Relaxed structures: ZnSiPAs

Films of ZnSiPAs with (11-20) faces were cut to different thicknesses. Each has the bulk's composition, and bare surfaces. Indices refer to the conventional cell of the ordered crystal (R3m). The in-plane lattice was held at the bulk's, and all atoms relaxed.

ZnSiPAs (R3m), relaxed in PBE (GPAW):
{"group": "R3m", "cell": {"a": 3.898, "c": 19.379}, "sites": [["As", "3a", 0, 0, 0.0621], ["P", "3a", 0, 0, 0.9421], ["Si", "3a", 0, 0, 0.5602], ["Zn", "3a", 0, 0, 0.4356]]}

The (11-20) surface of ZnSiPAs (R3m), 3.9 Å film, relaxed in PBE (GPAW):
8
Lattice="6.8406 -0.0018 0 -2.2194 6.3761 0 0 0 14.9478" pbc="T T F"
As 4.694 2.737 5.959
P -0.256 3.571 6.977
Si 0.258 5.763 6.981
Zn 4.546 0.678 7.235
Zn 3.437 3.866 7.712
P 0.854 0.383 7.97
Si 1.368 2.575 7.967
As 3.585 5.925 8.989

The (11-20) surface of ZnSiPAs (R3m), 5.8 Å film, relaxed in PBE (GPAW):
12
Lattice="6.8406 -0.0018 0 -2.2194 6.3761 0 0 0 16.8956" pbc="T T F"
As 4.671 3.198 6.197
P 0.066 3.444 6.613
Zn 4.323 0.903 6.767
Si 0.424 5.614 7.25
P 0.897 0.212 8.448
Si 1.112 2.539 8.448
Zn 3.405 3.353 8.448
As 3.344 5.825 8.448
Si 0.424 5.614 9.646
Zn 4.323 0.903 10.129
P 0.066 3.444 10.283
As 4.671 3.198 10.698

The (11-20) surface of ZnSiPAs (R3m), 7.8 Å film, relaxed in PBE (GPAW):
16
Lattice="6.8406 -0.0018 0 -2.2194 6.3761 0 0 0 18.8435" pbc="T T F"
As 4.648 3.027 6.007
P -0.036 3.562 6.692
Zn 4.463 0.828 6.913
Si 0.348 5.711 7.231
Zn 3.505 3.415 8.182
P 0.961 0.342 8.506
Si 1.168 2.759 8.492
As 3.427 5.854 8.535
As 4.536 2.666 10.309
P -0.149 3.53 10.337
Si 0.059 5.947 10.351
Zn 4.614 0.227 10.662
Si 1.458 2.523 11.613
Zn 3.353 4.016 11.931
P 1.074 0.374 12.152
As 3.539 6.215 12.836

The (11-20) surface of ZnSiPAs (R3m), 9.7 Å film, relaxed in PBE (GPAW):
20
Lattice="6.8406 -0.0018 0 -2.2194 6.3761 0 0 0 20.7913" pbc="T T F"
As 4.565 3.097 6.018
P -0.086 3.565 6.684
Zn 4.448 0.866 6.845
Si 0.48 5.616 7.403
Zn 3.479 3.445 8.249
As 3.536 5.904 8.391
Si 1.108 2.832 8.49
P 1.048 0.364 8.581
Zn 4.601 0.3 10.396
As 4.473 2.763 10.396
P -0.117 3.456 10.396
Si 0.1 5.843 10.396
P 1.048 0.364 12.21
Si 1.108 2.832 12.302
As 3.536 5.904 12.4
Zn 3.479 3.445 12.542
Si 0.48 5.616 13.388
Zn 4.448 0.866 13.946
P -0.086 3.565 14.107
As 4.565 3.097 14.773
